Relaxed structures: TiFe

The amount of Co in TiFe was varied, by putting it in place of one Fe atom in cells of 32, 16 and 8 atoms. In each cell the atoms and the lattice relaxed.

Co substituting for Fe in TiFe (Pm-3m), 6.25% Co, relaxed in PBEsol (GPAW):
{"group": "Fm-3m", "cell": {"a": 11.685}, "sites": [["Co", "4b", 0, 0, 0.5], ["Fe", "4a", 0, 0, 0], ["Fe", "8c", 0.25, 0.25, 0.25], ["Fe", "24d", 0, 0.25, 0.25], ["Fe", "24e", 0, 0, 0.2505], ["Ti", "32f", 0.1248, 0.1248, 0.1248], ["Ti", "32f", 0.1255, 0.1255, 0.3745]]}

Co substituting for Fe in TiFe (Pm-3m), 12.5% Co, spin-polarized, relaxed in PBEsol (GPAW):
{"group": "Pm-3m", "cell": {"a": 5.844}, "sites": [["Co", "1a", 0, 0, 0], ["Fe", "1b", 0.5, 0.5, 0.5], ["Fe", "3c", 0, 0.5, 0.5], ["Fe", "3d", 0, 0, 0.5], ["Ti", "8g", 0.2505, 0.2505, 0.2505]]}

Co substituting for Fe in TiFe (Pm-3m), 25% Co, spin-polarized, relaxed in PBEsol (GPAW):
{"group": "Im-3m", "cell": {"a": 5.851}, "sites": [["Co", "2a", 0, 0, 0], ["Fe", "6b", 0, 0, 0.5], ["Ti", "8c", 0.25, 0.25, 0.25]]}

Co substituting for Fe in TiFe (Pm-3m), 25% Co, spin-polarized, relaxed in PBE (Quantum ESPRESSO):
{"group": "Im-3m", "cell": {"a": 5.919}, "sites": [["Co", "2a", 0, 0, 0], ["Fe", "6b", 0, 0, 0.5], ["Ti", "8c", 0.25, 0.25, 0.25]]}

Co substituting for Fe in TiFe (Pm-3m), 25% Co, spin-polarized, relaxed in r2SCAN (VASP):
{"group": "Im-3m", "cell": {"a": 5.938}, "sites": [["Co", "2a", 0, 0, 0], ["Fe", "6b", 0, 0, 0.5], ["Ti", "8c", 0.25, 0.25, 0.25]]}
